Relaxed structures: ZnMoO4

In ZnMoO4, a fraction x of the Zn atoms was replaced by Mg. Every composition used one cell of 24 atoms with 4 of these sites, and the atoms and the lattice relaxed.

ZnMoO4 (P2/c), relaxed in HSE06 (VASP):
{"group": "P2/c", "cell": {"a": 4.704, "b": 5.772, "c": 4.868, "beta": 90.41}, "sites": [["Mo", "2f", 0.5, 0.3118, 0.25], ["O", "4g", 0.2475, 0.1269, 0.0963], ["O", "4g", 0.2857, 0.3956, 0.5578], ["Zn", "2e", 0, 0.1926, 0.75]]}

MgZn3Mo4O16 (C2), relaxed in PBEsol (VASP):
{"group": "C2", "cell": {"a": 9.351, "b": 11.425, "c": 6.749, "beta": 133.75}, "sites": [["Mg", "2a", 0, 0.5378, 0], ["Mo", "2b", 0, 0.4686, 0.5], ["Mo", "2b", 0, 0.9683, 0.5], ["Mo", "4c", 0.2493, 0.7816, 0.9988], ["O", "4c", 0.0141, 0.3221, 0.312], ["O", "4c", 0.0159, 0.822, 0.3135], ["O", "4c", 0.0514, 0.563, 0.3468], ["O", "4c", 0.0519, 0.0635, 0.3464], ["O", "4c", 0.1968, 0.6856, 0.151], ["O", "4c", 0.1987, 0.1867, 0.1541], ["O", "4c", 0.2352, 0.9272, 0.1874], ["O", "4c", 0.2364, 0.4275, 0.1876], ["Zn", "2a", 0, 0.0325, 0], ["Zn", "4c", 0.2489, 0.2172, 0.4995]]}

MgZn3Mo4O16 (C2), relaxed in r2SCAN (VASP):
{"group": "C2", "cell": {"a": 9.364, "b": 11.457, "c": 6.766, "beta": 133.78}, "sites": [["Mg", "2a", 0, 0.5377, 0], ["Mo", "2b", 0, 0.4696, 0.5], ["Mo", "2b", 0, 0.9695, 0.5], ["Mo", "4c", 0.2492, 0.7805, 0.9989], ["O", "4c", 0.0132, 0.3216, 0.3102], ["O", "4c", 0.0151, 0.8218, 0.3114], ["O", "4c", 0.0502, 0.5629, 0.345], ["O", "4c", 0.0509, 0.0638, 0.3455], ["O", "4c", 0.1973, 0.6851, 0.1514], ["O", "4c", 0.1998, 0.1865, 0.1551], ["O", "4c", 0.2358, 0.9274, 0.1896], ["O", "4c", 0.2367, 0.4282, 0.1893], ["Zn", "2a", 0, 0.0322, 0], ["Zn", "4c", 0.2489, 0.2175, 0.4994]]}

MgZnMo2O8 (P2), relaxed in HSE06 (VASP):
{"group": "P2", "cell": {"a": 4.698, "b": 5.727, "c": 4.874, "beta": 90.17}, "sites": [["Mg", "1b", 0, 0.1788, 0.5], ["Mo", "1c", 0.5, 0.312, 0], ["Mo", "1d", 0.5, 0.688, 0.5], ["O", "2e", 0.2461, 0.8768, 0.3508], ["O", "2e", 0.2467, 0.1271, 0.8466], ["O", "2e", 0.2854, 0.6067, 0.8088], ["O", "2e", 0.2858, 0.395, 0.3085], ["Zn", "1a", 0, 0.8099, 0]]}

Mg3ZnMo4O16 (C2), relaxed in PBEsol (VASP):
{"group": "C2", "cell": {"a": 9.372, "b": 11.386, "c": 6.761, "beta": 133.81}, "sites": [["Mg", "2a", 0, 0.5371, 0], ["Mg", "4c", 0.2484, 0.2128, 0.4983], ["Mo", "2b", 0, 0.4688, 0.5], ["Mo", "2b", 0, 0.9682, 0.5], ["Mo", "4c", 0.249, 0.7814, 0.9991], ["O", "4c", 0.0126, 0.3225, 0.3112], ["O", "4c", 0.0146, 0.8222, 0.3125], ["O", "4c", 0.0531, 0.0644, 0.3486], ["O", "4c", 0.0531, 0.5642, 0.3493], ["O", "4c", 0.1966, 0.6859, 0.1511], ["O", "4c", 0.1985, 0.1869, 0.1529], ["O", "4c", 0.235, 0.9282, 0.1877], ["O", "4c", 0.2363, 0.4282, 0.1882], ["Zn", "2a", 0, 0.0325, 0]]}

Mg3ZnMo4O16 (C2), relaxed in r2SCAN (VASP):
{"group": "C2", "cell": {"a": 9.366, "b": 11.409, "c": 6.766, "beta": 133.76}, "sites": [["Mg", "2b", 0, 0.4625, 0.5], ["Mg", "4c", 0.2498, 0.2875, 0.001], ["Mo", "2a", 0, 0.0303, 0], ["Mo", "2a", 0, 0.5307, 0], ["Mo", "4c", 0.25, 0.2196, 0.5008], ["O", "4c", 0.0447, 0.8131, 0.3447], ["O", "4c", 0.0451, 0.3145, 0.3477], ["O", "4c", 0.0461, 0.0715, 0.3106], ["O", "4c", 0.0472, 0.571, 0.3107], ["O", "4c", 0.2026, 0.1783, 0.19], ["O", "4c", 0.2036, 0.6783, 0.1891], ["O", "4c", 0.2044, 0.435, 0.152], ["O", "4c", 0.2045, 0.9358, 0.1524], ["Zn", "2b", 0, 0.9674, 0.5]]}

MgMoO4 (P2/c), relaxed in HSE06 (VASP):
{"group": "P2/c", "cell": {"a": 4.688, "b": 5.694, "c": 4.875, "beta": 90.15}, "sites": [["Mg", "2f", 0.5, 0.1786, 0.75], ["Mo", "2e", 0, 0.3119, 0.25], ["O", "4g", 0.2148, 0.3931, 0.9415], ["O", "4g", 0.2549, 0.1238, 0.4008]]}

MgMoO4 (P2/c), relaxed in PBEsol (VASP):
{"group": "P2/c", "cell": {"a": 4.69, "b": 5.683, "c": 4.882, "beta": 90.09}, "sites": [["Mg", "2f", 0.5, 0.1763, 0.75], ["Mo", "2e", 0, 0.3128, 0.25], ["O", "4g", 0.2158, 0.394, 0.9386], ["O", "4g", 0.2573, 0.1216, 0.401]]}
